Relaxed structures: ScTlS2

Shear strain was applied to ScTlS2 between [0001] and [1-100]. The strain is the decrease of the right angle between them, in hundredths of a radian. Indices refer to the conventional cell of the ordered crystal (P63/mmc). Only the atoms relaxed in the strained cells.

ScTlS2 (P63/mmc), relaxed in optB88-vdW (VASP):
{"group": "P6_3/mmc", "cell": {"a": 3.784, "c": 14.964}, "sites": [["S", "4f", "1/3", "2/3", 0.0948], ["Sc", "2a", 0, 0, 0], ["Tl", "2d", "1/3", "2/3", 0.75]]}

ScTlS2 (P63/mmc), relaxed in LAK (VASP):
{"group": "P6_3/mmc", "cell": {"a": 3.847, "c": 15.241}, "sites": [["S", "4f", "1/3", "2/3", 0.0923], ["Sc", "2a", 0, 0, 0], ["Tl", "2d", "1/3", "2/3", 0.75]]}

ScTlS2 (P63/mmc), relaxed in LDA (CP2K):
{"group": "P6_3/mmc", "cell": {"a": 3.684, "c": 14.633}, "sites": [["S", "4f", "1/3", "2/3", 0.0961], ["Sc", "2a", 0, 0, 0], ["Tl", "2d", "1/3", "2/3", 0.75]]}

ScTlS2 (P63/mmc), +1.8% shear strain between [0001] and [1-100], relaxed in r2SCAN (our DFT code):
{"group": "C2/m", "cell": {"a": 6.557, "b": 3.786, "c": 14.961, "beta": 91.03}, "sites": [["S", "4i", 0.1639, 0.5, 0.4055], ["S", "4i", 0.1695, 0.5, 0.0945], ["Sc", "2a", 0, 0, 0], ["Sc", "2c", 0, 0, 0.5], ["Tl", "4i", 0.1673, 0.5, 0.75]]}

ScTlS2 (P63/mmc), +1.8% shear strain between [0001] and [1-100], relaxed in PBEsol (our DFT code):
{"group": "C2/m", "cell": {"a": 6.458, "b": 3.728, "c": 14.736, "beta": 91.03}, "sites": [["S", "4i", 0.1639, 0.5, 0.4039], ["S", "4i", 0.1694, 0.5, 0.0961], ["Sc", "2a", 0, 0, 0], ["Sc", "2c", 0, 0, 0.5], ["Tl", "4i", 0.1673, 0.5, 0.75]]}

ScTlS2 (P63/mmc), +1.8% shear strain between [0001] and [1-100], relaxed in LDA (CP2K):
{"group": "C2/m", "cell": {"a": 6.382, "b": 3.684, "c": 14.633, "beta": 91.03}, "sites": [["S", "4i", 0.1639, 0.5, 0.4039], ["S", "4i", 0.1694, 0.5, 0.0961], ["Sc", "2a", 0, 0, 0], ["Sc", "2c", 0, 0, 0.5], ["Tl", "4i", 0.1673, 0.5, 0.75]]}

ScTlS2 (P63/mmc), +3.6% shear strain between [0001] and [1-100], relaxed in r2SCAN (our DFT code):
{"group": "C2/m", "cell": {"a": 6.558, "b": 3.786, "c": 14.962, "beta": 92.06}, "sites": [["S", "4i", 0.161, 0.5, 0.4056], ["S", "4i", 0.1723, 0.5, 0.0944], ["Sc", "2a", 0, 0, 0], ["Sc", "2c", 0, 0, 0.5], ["Tl", "4i", 0.1691, 0.5, 0.7499]]}

ScTlS2 (P63/mmc), +3.6% shear strain between [0001] and [1-100], relaxed in PBEsol (our DFT code):
{"group": "C2/m", "cell": {"a": 6.459, "b": 3.728, "c": 14.737, "beta": 92.06}, "sites": [["S", "4i", 0.1611, 0.5, 0.404], ["S", "4i", 0.1722, 0.5, 0.096], ["Sc", "2a", 0, 0, 0], ["Sc", "2c", 0, 0, 0.5], ["Tl", "4i", 0.1691, 0.5, 0.7499]]}

ScTlS2 (P63/mmc), +3.6% shear strain between [0001] and [1-100], relaxed in LDA (CP2K):
{"group": "C2/m", "cell": {"a": 6.383, "b": 3.684, "c": 14.635, "beta": 92.06}, "sites": [["S", "4i", 0.1611, 0.5, 0.4039], ["S", "4i", 0.1723, 0.5, 0.0961], ["Sc", "2a", 0, 0, 0], ["Sc", "2c", 0, 0, 0.5], ["Tl", "4i", 0.1692, 0.5, 0.7499]]}

ScTlS2 (P63/mmc), +5.4% shear strain between [0001] and [1-100], relaxed in r2SCAN (our DFT code):
{"group": "C2/m", "cell": {"a": 6.559, "b": 3.786, "c": 14.966, "beta": 93.09}, "sites": [["S", "4i", 0.1581, 0.5, 0.4056], ["S", "4i", 0.1753, 0.5, 0.0943], ["Sc", "2a", 0, 0, 0], ["Sc", "2c", 0, 0, 0.5], ["Tl", "4i", 0.1725, 0.5, 0.7498]]}

ScTlS2 (P63/mmc), +5.4% shear strain between [0001] and [1-100], relaxed in PBEsol (our DFT code):
{"group": "C2/m", "cell": {"a": 6.46, "b": 3.728, "c": 14.74, "beta": 93.09}, "sites": [["S", "4i", 0.1582, 0.5, 0.4041], ["S", "4i", 0.1752, 0.5, 0.0959], ["Sc", "2a", 0, 0, 0], ["Sc", "2c", 0, 0, 0.5], ["Tl", "4i", 0.1726, 0.5, 0.7498]]}

ScTlS2 (P63/mmc), +5.4% shear strain between [0001] and [1-100], relaxed in optB88-vdW (VASP):
{"group": "C2/m", "cell": {"a": 6.557, "b": 3.784, "c": 14.97, "beta": 93.09}, "sites": [["S", "4i", 0.1582, 0.5, 0.4054], ["S", "4i", 0.1752, 0.5, 0.0946], ["Sc", "2a", 0, 0, 0], ["Sc", "2c", 0, 0, 0.5], ["Tl", "4i", 0.1724, 0.5, 0.7498]]}

ScTlS2 (P63/mmc), +5.4% shear strain between [0001] and [1-100], relaxed in LAK (VASP):
{"group": "C2/m", "cell": {"a": 6.666, "b": 3.847, "c": 15.246, "beta": 93.09}, "sites": [["S", "4i", 0.158, 0.5, 0.4079], ["S", "4i", 0.1756, 0.5, 0.0921], ["Sc", "2a", 0, 0, 0], ["Sc", "2c", 0, 0, 0.5], ["Tl", "4i", 0.1708, 0.5, 0.7499]]}

ScTlS2 (P63/mmc), +5.4% shear strain between [0001] and [1-100], relaxed in LDA (CP2K):
{"group": "C2/m", "cell": {"a": 6.384, "b": 3.684, "c": 14.638, "beta": 93.09}, "sites": [["S", "4i", 0.1581, 0.5, 0.404], ["S", "4i", 0.1752, 0.5, 0.0959], ["Sc", "2a", 0, 0, 0], ["Sc", "2c", 0, 0, 0.5], ["Tl", "4i", 0.1726, 0.5, 0.7498]]}
